Relaxed structures: MoReS3Se

Sheets with different numbers of (001) layers were taken from layered MoReS3Se, stacked as in the bulk. Indices refer to the conventional cell of the ordered crystal (Pm). Each sheet stands free in vacuum, and its atoms and in-plane lattice relaxed.

MoReS3Se (Pm), relaxed in r2SCAN+D3(BJ):
{"group": "Pm", "cell": {"a": 5.53, "b": 3.183, "c": 6.519, "beta": 106.76}, "sites": [["Mo", "1a", 0.0192, 0, 0.0068], ["Re", "1b", 0.4848, 0.5, 0.0048], ["S", "1a", 0.5877, 0, 0.7678], ["S", "1a", 0.7473, 0, 0.2434], ["S", "1b", 0.257, 0.5, 0.2596], ["Se", "1b", 0.0721, 0.5, 0.7216]]}

MoReS3Se (Pm), relaxed in rVV10:
{"group": "Pm", "cell": {"a": 5.605, "b": 3.224, "c": 6.585, "beta": 106.89}, "sites": [["Mo", "1a", 0.0197, 0, 0.0073], ["Re", "1b", 0.4844, 0.5, 0.005], ["S", "1a", 0.5871, 0, 0.7659], ["S", "1a", 0.7487, 0, 0.2459], ["S", "1b", 0.2582, 0.5, 0.2627], ["Se", "1b", 0.0698, 0.5, 0.7172]]}

A sheet of MoReS3Se (Pm), 1 layer, relaxed in r2SCAN+D3(BJ):
6
Lattice="3.1646 0 0 0 5.5554 0 0 0 16.4369" pbc="T T F"
S 1.582 0.928 6.523
S 0 3.705 6.639
Mo 0 0.11 8.12
Re 1.582 2.662 8.119
S 0 3.707 9.593
Se 1.582 0.925 9.911

A sheet of MoReS3Se (Pm), 1 layer, relaxed in rVV10:
6
Lattice="3.1974 0 0 0 5.6207 0 0 0 16.4369" pbc="T T F"
S 1.599 0.937 6.485
S 0 3.751 6.611
Mo 0 0.116 8.117
Re 1.599 2.686 8.117
S 0 3.754 9.617
Se 1.599 0.934 9.958

A sheet of MoReS3Se (Pm), 2 layers, relaxed in r2SCAN+D3(BJ):
12
Lattice="3.1772 0 0 0 5.5392 0 0 0 22.74" pbc="T T F"
S 1.589 0.925 6.565
S 0 3.685 6.657
Mo 0 0.088 8.142
Re 1.589 2.676 8.144
S 0 3.689 9.63
Se 1.589 0.924 9.918
S 1.589 2.829 12.799
S 0 0.045 12.92
Mo 0 2.009 14.394
Re 1.589 4.552 14.403
S 0 0.055 15.869
Se 1.589 2.817 16.187

A sheet of MoReS3Se (Pm), 2 layers, relaxed in rVV10:
12
Lattice="3.2131 0 0 0 5.6099 0 0 0 22.74" pbc="T T F"
S 1.607 0.929 6.497
S 0 3.727 6.596
Mo 0 0.085 8.105
Re 1.607 2.698 8.109
S 0 3.731 9.623
Se 1.607 0.926 9.931
S 1.607 2.871 12.793
S 0 0.054 12.923
Mo 0 2.045 14.424
Re 1.607 4.612 14.435
S 0 0.065 15.928
Se 1.607 2.859 16.266

A sheet of MoReS3Se (Pm), 3 layers, relaxed in r2SCAN+D3(BJ):
18
Lattice="3.178 0 0 0 5.5367 0 0 0 29.043" pbc="T T F"
S 1.589 0.928 6.581
S 0 3.689 6.677
Mo 0 0.096 8.161
Re 1.589 2.676 8.163
S 0 3.692 9.647
Se 1.589 0.928 9.94
S 1.589 2.826 12.837
S 0 0.035 12.936
Mo 0 1.984 14.415
Re 1.589 4.568 14.428
S 0 0.047 15.908
Se 1.589 2.815 16.194
S 1.589 4.719 19.084
S 0 1.936 19.205
Re 1.589 0.905 20.688
Mo 0 3.899 20.679
S 0 1.946 22.156
Se 1.589 4.708 22.472

A sheet of MoReS3Se (Pm), 3 layers, relaxed in rVV10:
18
Lattice="3.2168 0 0 0 5.6087 0 0 0 29.043" pbc="T T F"
S 1.608 0.936 6.494
S 0 3.735 6.598
Mo 0 0.097 8.106
Re 1.608 2.702 8.109
S 0 3.739 9.621
Se 1.608 0.934 9.934
S 1.608 2.861 12.803
S 0 0.035 12.906
Mo 0 2.009 14.411
Re 1.608 4.623 14.427
S 0 0.048 15.935
Se 1.608 2.847 16.238
S 1.608 4.785 19.097
S 0 1.968 19.228
Re 1.608 0.916 20.738
Mo 0 3.96 20.727
S 0 1.979 22.229
Se 1.608 4.773 22.569
